Computed properties of AgMnSi (P4/nmm)

This crystal was derived from MgMnSi (P4/nmm) by replacing Mg by Ag.

Structure relaxed by r2SCAN in our DFT code. Also run on that structure: PBEsol+SOC (VASP). Relaxed separately: the hybrid HSE06 (our DFT code) and PBEsol (our DFT code).

Computing times, on virtual CPUs of a shared AMD EPYC server
Method | k-points | One run
r2SCAN (our DFT code) | 10×10×6 | 85 s on 1 CPU
PBEsol (our DFT code) | 10×10×6 | 46 s on 1 CPU
PBEsol+SOC (VASP) | 10×10×6 | not given
MS2 (VASP) | 10×10×6 | not given
OFR2 (VASP) | 10×10×6 | not given
HSE06 (our DFT code) | 8×8×5 | 55 s on 8 CPUs
PBEsol+DMFT (w2dynamics) | 10×10×6 | not given
One run is the wall time to compute the 6-atom cell from scratch, at fixed geometry with those k-points, plus any analysis of its bands, orbitals and charges, which differs between methods. DMFT's k-points and times are for primitive cells, which can have fewer atoms, and one run covers its bands and all the iterations of its loop.

r2SCAN: This metal's shear constants change too much with the k-mesh or smearing to give. r2SCAN tends to overstate a metal's moments. The formation energy's elemental references include antiferromagnetic fcc Mn. HSE06 tends to make a metal's bands too wide and its moments too large, so a GGA is often nearer to measurement. The density of states is a broadened average over interpolated bands, and can be 20% or more from the value at the Fermi level itself. The spins were started parallel, and another order may lie lower.

Property | Method and value
Formation energy (eV/atom) | r2SCAN gives 0.026, PBEsol gives −0.036
Spin moment per atom (μB) | r2SCAN gives 0.75, HSE06 gives 1.24, PBEsol gives 0.66, PBEsol+SOC gives 0.68
Volume per atom (Å³) | r2SCAN gives 15.07, PBEsol gives 14.36
Bulk modulus (GPa) | r2SCAN gives 105, PBEsol gives 134
Density of states at E_F (states/eV per atom) | r2SCAN gives 0.38, HSE06 gives 0.26, PBEsol gives 0.39, PBEsol+SOC gives 0.39
Shear modulus (GPa) | PBEsol gives 24
Highest phonon at Γ (cm⁻¹) | PBEsol gives 378

It has no band gap in r2SCAN. It has none in HSE06 either. Dynamical mean-field theory (PBEsol+DMFT in w2dynamics; U = 6 eV and J = 0.76 eV on Mn d) describes the paramagnet at 600 K. Such results depend on U and J. The paramagnet is a bad metal, in which d electrons of Mn scatter too strongly to form quasiparticles, so it has no mass enhancement. It has unscreened d moments of up to 2.2 μB.

At 0 K, PBEsol finds no imaginary vibration at the zone centre, though the machine-learned potential SevenNet-0 finds it unstable against strain. In r2SCAN it is unstable against its elements.

The crystal is tetragonal, P4/nmm (No. 129, origin choice 1), with a = 3.830 Å, c = 6.164 Å. Its sites are Ag 2c (1/2, 0, 0.353); Si 2c (0, 1/2, 0.232); Mn 2a (0, 0, 0).